Relaxed structures: Cs2SnCdI6

Biaxial strain was applied to Cs2SnCdI6 in the (100) plane. Positive strain is tensile. The atoms and the rest of the lattice relaxed, so that the only stress is the imposed one.

Cs2SnCdI6 (P4/m), -0.75% biaxial strain in the (100) plane, relaxed in PBE (GPAW):
{"group": "P2/m", "cell": {"a": 8.461, "b": 6.305, "c": 8.597, "beta": 90.21}, "sites": [["Cd", "1b", 0, 0.5, 0], ["Cs", "1c", 0, 0, 0.5], ["Cs", "1d", 0.5, 0, 0], ["I", "1a", 0, 0, 0], ["I", "1g", 0.5, 0, 0.5], ["I", "2n", 0.192, 0.5, 0.7067], ["I", "2n", 0.2951, 0.5, 0.1913], ["Sn", "1h", 0.5, 0.5, 0.5]]}

Cs2SnCdI6 (P4/m), +0.75% biaxial strain in the (100) plane, relaxed in PBE (GPAW):
{"group": "P2/m", "cell": {"a": 8.455, "b": 6.401, "c": 8.589, "beta": 90.23}, "sites": [["Cd", "1b", 0, 0.5, 0], ["Cs", "1c", 0, 0, 0.5], ["Cs", "1d", 0.5, 0, 0], ["I", "1a", 0, 0, 0], ["I", "1g", 0.5, 0, 0.5], ["I", "2n", 0.1893, 0.5, 0.7045], ["I", "2n", 0.2972, 0.5, 0.1885], ["Sn", "1h", 0.5, 0.5, 0.5]]}

Cs2SnCdI6 (P4/m), +1.5% biaxial strain in the (100) plane, relaxed in PBE (GPAW):
{"group": "P2/m", "cell": {"a": 8.387, "b": 6.448, "c": 8.653, "beta": 90.48}, "sites": [["Cd", "1b", 0, 0.5, 0], ["Cs", "1c", 0, 0, 0.5], ["Cs", "1d", 0.5, 0, 0], ["I", "1a", 0, 0, 0], ["I", "1g", 0.5, 0, 0.5], ["I", "2n", 0.1885, 0.5, 0.7042], ["I", "2n", 0.2992, 0.5, 0.1867], ["Sn", "1h", 0.5, 0.5, 0.5]]}

Cs2SnCdI6 (P4/m), +1.5% biaxial strain in the (100) plane, other dimensions held, relaxed in PBE (GPAW):
{"group": "P2/m", "cell": {"a": 8.525, "b": 6.448, "c": 8.652, "beta": 90.0}, "sites": [["Cd", "1b", 0, 0.5, 0], ["Cs", "1c", 0, 0, 0.5], ["Cs", "1d", 0.5, 0, 0], ["I", "1a", 0, 0, 0], ["I", "1g", 0.5, 0, 0.5], ["I", "2n", 0.1911, 0.5, 0.2934], ["I", "2n", 0.2948, 0.5, 0.8089], ["Sn", "1h", 0.5, 0.5, 0.5]]}
